Relaxed structures: PtNi2Ge4

Biaxial strain was applied to PtNi2Ge4 in the (0001) plane. Positive strain is tensile. Indices refer to the conventional cell of the ordered crystal (R-3m). The atoms and the rest of the lattice relaxed, so that the only stress is the imposed one.

PtNi2Ge4 (R-3m), relaxed in PBEsol (VASP):
{"group": "R-3m", "cell": {"a": 3.808, "c": 25.32}, "sites": [["Ge", "6c", 0, 0, 0.1974], ["Ge", "6c", 0, 0, 0.3865], ["Ni", "6c", 0, 0, 0.1009], ["Pt", "3a", 0, 0, 0]]}

PtNi2Ge4 (R-3m), relaxed in optPBE-vdW (VASP):
{"group": "R-3m", "cell": {"a": 3.884, "c": 25.887}, "sites": [["Ge", "6c", 0, 0, 0.1971], ["Ge", "6c", 0, 0, 0.386], ["Ni", "6c", 0, 0, 0.1009], ["Pt", "3a", 0, 0, 0]]}

PtNi2Ge4 (R-3m), relaxed in LDA (our DFT code):
{"group": "R-3m", "cell": {"a": 3.774, "c": 25.102}, "sites": [["Ge", "6c", 0, 0, 0.1974], ["Ge", "6c", 0, 0, 0.3869], ["Ni", "6c", 0, 0, 0.101], ["Pt", "3a", 0, 0, 0]]}

PtNi2Ge4 (R-3m), relaxed in HSE06 (our DFT code):
{"group": "R-3m", "cell": {"a": 3.803, "c": 25.417}, "sites": [["Ge", "6c", 0, 0, 0.197], ["Ge", "6c", 0, 0, 0.3871], ["Ni", "6c", 0, 0, 0.101], ["Pt", "3a", 0, 0, 0]]}

PtNi2Ge4 (R-3m), -2.4% biaxial strain in the (0001) plane, relaxed in r2SCAN (our DFT code):
{"group": "R-3m", "cell": {"a": 3.725, "c": 25.793}, "sites": [["Ge", "6c", 0, 0, 0.1964], ["Ge", "6c", 0, 0, 0.3872], ["Ni", "6c", 0, 0, 0.1006], ["Pt", "3a", 0, 0, 0]]}

PtNi2Ge4 (R-3m), -2.4% biaxial strain in the (0001) plane, relaxed in PBEsol (VASP):
{"group": "R-3m", "cell": {"a": 3.717, "c": 25.738}, "sites": [["Ge", "6c", 0, 0, 0.1967], ["Ge", "6c", 0, 0, 0.387], ["Ni", "6c", 0, 0, 0.1004], ["Pt", "3a", 0, 0, 0]]}

PtNi2Ge4 (R-3m), -2.4% biaxial strain in the (0001) plane, relaxed in optPBE-vdW (VASP):
{"group": "R-3m", "cell": {"a": 3.79, "c": 26.32}, "sites": [["Ge", "6c", 0, 0, 0.1965], ["Ge", "6c", 0, 0, 0.3864], ["Ni", "6c", 0, 0, 0.1005], ["Pt", "3a", 0, 0, 0]]}

PtNi2Ge4 (R-3m), -2.4% biaxial strain in the (0001) plane, relaxed in LDA (our DFT code):
{"group": "R-3m", "cell": {"a": 3.683, "c": 25.515}, "sites": [["Ge", "6c", 0, 0, 0.1967], ["Ge", "6c", 0, 0, 0.3873], ["Ni", "6c", 0, 0, 0.1006], ["Pt", "3a", 0, 0, 0]]}

PtNi2Ge4 (R-3m), -2.4% biaxial strain in the (0001) plane, relaxed in HSE06 (our DFT code):
{"group": "R-3m", "cell": {"a": 3.712, "c": 25.807}, "sites": [["Ge", "6c", 0, 0, 0.1963], ["Ge", "6c", 0, 0, 0.3875], ["Ni", "6c", 0, 0, 0.1006], ["Pt", "3a", 0, 0, 0]]}

PtNi2Ge4 (R-3m), -1.2% biaxial strain in the (0001) plane, relaxed in r2SCAN (our DFT code):
{"group": "R-3m", "cell": {"a": 3.771, "c": 25.585}, "sites": [["Ge", "6c", 0, 0, 0.1967], ["Ge", "6c", 0, 0, 0.387], ["Ni", "6c", 0, 0, 0.1008], ["Pt", "3a", 0, 0, 0]]}

PtNi2Ge4 (R-3m), -1.2% biaxial strain in the (0001) plane, relaxed in PBEsol (VASP):
{"group": "R-3m", "cell": {"a": 3.762, "c": 25.513}, "sites": [["Ge", "6c", 0, 0, 0.197], ["Ge", "6c", 0, 0, 0.3868], ["Ni", "6c", 0, 0, 0.1007], ["Pt", "3a", 0, 0, 0]]}

PtNi2Ge4 (R-3m), -1.2% biaxial strain in the (0001) plane, relaxed in optPBE-vdW (VASP):
{"group": "R-3m", "cell": {"a": 3.837, "c": 26.087}, "sites": [["Ge", "6c", 0, 0, 0.1968], ["Ge", "6c", 0, 0, 0.3862], ["Ni", "6c", 0, 0, 0.1007], ["Pt", "3a", 0, 0, 0]]}

PtNi2Ge4 (R-3m), -1.2% biaxial strain in the (0001) plane, relaxed in LDA (our DFT code):
{"group": "R-3m", "cell": {"a": 3.729, "c": 25.295}, "sites": [["Ge", "6c", 0, 0, 0.1971], ["Ge", "6c", 0, 0, 0.3871], ["Ni", "6c", 0, 0, 0.1008], ["Pt", "3a", 0, 0, 0]]}

PtNi2Ge4 (R-3m), -1.2% biaxial strain in the (0001) plane, relaxed in HSE06 (our DFT code):
{"group": "R-3m", "cell": {"a": 3.757, "c": 25.599}, "sites": [["Ge", "6c", 0, 0, 0.1966], ["Ge", "6c", 0, 0, 0.3873], ["Ni", "6c", 0, 0, 0.1008], ["Pt", "3a", 0, 0, 0]]}

PtNi2Ge4 (R-3m), +1.2% biaxial strain in the (0001) plane, relaxed in r2SCAN (our DFT code):
{"group": "R-3m", "cell": {"a": 3.863, "c": 25.241}, "sites": [["Ge", "6c", 0, 0, 0.1974], ["Ge", "6c", 0, 0, 0.3865], ["Ni", "6c", 0, 0, 0.1013], ["Pt", "3a", 0, 0, 0]]}

PtNi2Ge4 (R-3m), +1.2% biaxial strain in the (0001) plane, relaxed in PBEsol (VASP):
{"group": "R-3m", "cell": {"a": 3.854, "c": 25.146}, "sites": [["Ge", "6c", 0, 0, 0.1977], ["Ge", "6c", 0, 0, 0.3862], ["Ni", "6c", 0, 0, 0.1011], ["Pt", "3a", 0, 0, 0]]}

PtNi2Ge4 (R-3m), +1.2% biaxial strain in the (0001) plane, relaxed in optPBE-vdW (VASP):
{"group": "R-3m", "cell": {"a": 3.93, "c": 25.709}, "sites": [["Ge", "6c", 0, 0, 0.1974], ["Ge", "6c", 0, 0, 0.3857], ["Ni", "6c", 0, 0, 0.1012], ["Pt", "3a", 0, 0, 0]]}

PtNi2Ge4 (R-3m), +1.2% biaxial strain in the (0001) plane, relaxed in LDA (our DFT code):
{"group": "R-3m", "cell": {"a": 3.819, "c": 24.927}, "sites": [["Ge", "6c", 0, 0, 0.1977], ["Ge", "6c", 0, 0, 0.3866], ["Ni", "6c", 0, 0, 0.1013], ["Pt", "3a", 0, 0, 0]]}

PtNi2Ge4 (R-3m), +1.2% biaxial strain in the (0001) plane, relaxed in HSE06 (our DFT code):
{"group": "R-3m", "cell": {"a": 3.848, "c": 25.255}, "sites": [["Ge", "6c", 0, 0, 0.1973], ["Ge", "6c", 0, 0, 0.3868], ["Ni", "6c", 0, 0, 0.1013], ["Pt", "3a", 0, 0, 0]]}

PtNi2Ge4 (R-3m), +2.4% biaxial strain in the (0001) plane, relaxed in r2SCAN (our DFT code):
{"group": "R-3m", "cell": {"a": 3.909, "c": 25.091}, "sites": [["Ge", "6c", 0, 0, 0.1977], ["Ge", "6c", 0, 0, 0.3862], ["Ni", "6c", 0, 0, 0.1015], ["Pt", "3a", 0, 0, 0]]}

PtNi2Ge4 (R-3m), +2.4% biaxial strain in the (0001) plane, relaxed in PBEsol (VASP):
{"group": "R-3m", "cell": {"a": 3.9, "c": 24.987}, "sites": [["Ge", "6c", 0, 0, 0.198], ["Ge", "6c", 0, 0, 0.3859], ["Ni", "6c", 0, 0, 0.1013], ["Pt", "3a", 0, 0, 0]]}

PtNi2Ge4 (R-3m), +2.4% biaxial strain in the (0001) plane, relaxed in optPBE-vdW (VASP):
{"group": "R-3m", "cell": {"a": 3.976, "c": 25.544}, "sites": [["Ge", "6c", 0, 0, 0.1977], ["Ge", "6c", 0, 0, 0.3854], ["Ni", "6c", 0, 0, 0.1014], ["Pt", "3a", 0, 0, 0]]}

PtNi2Ge4 (R-3m), +2.4% biaxial strain in the (0001) plane, relaxed in LDA (our DFT code):
{"group": "R-3m", "cell": {"a": 3.865, "c": 24.765}, "sites": [["Ge", "6c", 0, 0, 0.198], ["Ge", "6c", 0, 0, 0.3863], ["Ni", "6c", 0, 0, 0.1015], ["Pt", "3a", 0, 0, 0]]}

PtNi2Ge4 (R-3m), +2.4% biaxial strain in the (0001) plane, relaxed in HSE06 (our DFT code):
{"group": "R-3m", "cell": {"a": 3.894, "c": 25.107}, "sites": [["Ge", "6c", 0, 0, 0.1976], ["Ge", "6c", 0, 0, 0.3864], ["Ni", "6c", 0, 0, 0.1015], ["Pt", "3a", 0, 0, 0]]}

PtNi2Ge4 (R-3m), +2.4% biaxial strain in the (0001) plane, other dimensions held, relaxed in r2SCAN (our DFT code):
{"group": "R-3m", "cell": {"a": 3.909, "c": 25.405}, "sites": [["Ge", "6c", 0, 0, 0.1973], ["Ge", "6c", 0, 0, 0.386], ["Ni", "6c", 0, 0, 0.1013], ["Pt", "3a", 0, 0, 0]]}

PtNi2Ge4 (R-3m), +2.4% biaxial strain in the (0001) plane, other dimensions held, relaxed in PBEsol (VASP):
{"group": "R-3m", "cell": {"a": 3.9, "c": 25.32}, "sites": [["Ge", "6c", 0, 0, 0.1977], ["Ge", "6c", 0, 0, 0.3857], ["Ni", "6c", 0, 0, 0.1011], ["Pt", "3a", 0, 0, 0]]}

PtNi2Ge4 (R-3m), +2.4% biaxial strain in the (0001) plane, other dimensions held, relaxed in optPBE-vdW (VASP):
{"group": "R-3m", "cell": {"a": 3.976, "c": 25.89}, "sites": [["Ge", "6c", 0, 0, 0.1974], ["Ge", "6c", 0, 0, 0.3852], ["Ni", "6c", 0, 0, 0.1012], ["Pt", "3a", 0, 0, 0]]}

PtNi2Ge4 (R-3m), +2.4% biaxial strain in the (0001) plane, other dimensions held, relaxed in LDA (our DFT code):
{"group": "R-3m", "cell": {"a": 3.865, "c": 25.102}, "sites": [["Ge", "6c", 0, 0, 0.1977], ["Ge", "6c", 0, 0, 0.3861], ["Ni", "6c", 0, 0, 0.1013], ["Pt", "3a", 0, 0, 0]]}

PtNi2Ge4 (R-3m), +2.4% biaxial strain in the (0001) plane, other dimensions held, relaxed in HSE06 (our DFT code):
{"group": "R-3m", "cell": {"a": 3.894, "c": 25.417}, "sites": [["Ge", "6c", 0, 0, 0.1973], ["Ge", "6c", 0, 0, 0.3862], ["Ni", "6c", 0, 0, 0.1013], ["Pt", "3a", 0, 0, 0]]}
